Relaxed structures: AlBN2

Films of AlBN2 with (010) faces were cut to different thicknesses. Each has the bulk's composition, and bare surfaces. Indices refer to the conventional cell of the ordered crystal (Cm). The in-plane lattice was held at the bulk's, and all atoms relaxed.

AlBN2 (Cm), relaxed in PBEsol (Quantum ESPRESSO):
{"group": "Cm", "cell": {"a": 5.652, "b": 2.714, "c": 4.832, "beta": 103.69}, "sites": [["Al", "2a", 0.4212, 0, 0.4707], ["B", "2a", 0.0152, 0, 0.0063], ["N", "2a", 0.0769, 0, 0.325], ["N", "2a", 0.4894, 0, 0.8656]]}

The (010) surface of AlBN2 (Cm), 4.1 Å film, relaxed in PBEsol (Quantum ESPRESSO):
12
Lattice="4.8319 0.003 0 -1.3402 5.4903 0 0 0 15.7206" pbc="T T F"
N 3.019 2.175 6.422
Al 2.156 0.586 6.513
N 0.314 0.627 6.573
B -0.427 1.997 6.784
B 4.585 0.128 7.86
N 0.179 2.84 7.86
Al 2.075 3.129 7.86
N 1.835 5.062 7.86
B -0.427 1.997 8.937
N 0.314 0.627 9.148
Al 2.156 0.586 9.208
N 3.019 2.175 9.298

The (010) surface of AlBN2 (Cm), 5.4 Å film, relaxed in PBEsol (Quantum ESPRESSO):
16
Lattice="4.8319 0.003 0 -1.3402 5.4903 0 0 0 17.0809" pbc="T T F"
N 2.984 2.158 6.42
Al 2.206 0.555 6.605
N 0.405 0.754 6.672
B 4.33 1.978 6.88
Al 1.881 3.093 7.685
N 1.976 5.017 7.782
B 4.751 0.065 7.884
N -0.006 2.835 7.958
N 0.664 0.09 9.123
B 4.081 2.81 9.197
N 2.646 2.272 9.298
Al 2.551 0.348 9.396
B 3.66 4.723 10.201
N -0.265 3.499 10.409
Al 1.536 3.3 10.476
N 2.314 4.903 10.661

The (010) surface of AlBN2 (Cm), 6.8 Å film, relaxed in PBEsol (Quantum ESPRESSO):
20
Lattice="4.8319 0.003 0 -1.3402 5.4903 0 0 0 18.4412" pbc="T T F"
N 3.031 2.175 6.395
Al 2.209 0.583 6.5
N 0.418 0.706 6.749
B -0.462 1.995 6.897
Al 1.949 3.109 7.709
N 1.882 5.04 7.734
B 4.647 0.01 7.904
N 0.092 2.866 7.927
N 0.446 0.018 9.221
Al 2.308 0.377 9.221
N 2.779 2.303 9.221
B -0.574 2.719 9.221
B 4.647 0.01 10.537
N 0.092 2.866 10.514
Al 1.949 3.109 10.732
N 1.882 5.04 10.707
B -0.462 1.995 11.545
N 0.418 0.706 11.692
Al 2.209 0.583 11.941
N 3.031 2.175 12.046

The (010) surface of AlBN2 (Cm), 8.2 Å film, relaxed in PBEsol (Quantum ESPRESSO):
24
Lattice="4.8319 0.003 0 -1.3402 5.4903 0 0 0 19.8015" pbc="T T F"
N 3.05 2.204 6.393
Al 2.245 0.603 6.494
N 0.454 0.761 6.74
B -0.458 2.02 6.924
Al 1.915 3.109 7.681
N 1.936 5.038 7.7
B 4.706 0.037 7.9
N 0.05 2.848 8.024
N 0.54 0.047 9.193
Al 2.379 0.352 9.224
N 2.678 2.267 9.202
B 4.135 2.648 9.269
B 3.465 5.394 10.533
N -0.13 2.792 10.608
Al 1.709 3.097 10.577
N 2.007 5.012 10.6
N 0.72 0.103 11.778
B 4.035 2.782 11.902
Al 2.585 0.364 12.12
N 2.606 2.292 12.102
B -1.128 4.765 12.877
N -0.216 3.506 13.062
Al 1.575 3.348 13.308
N 2.38 4.949 13.408
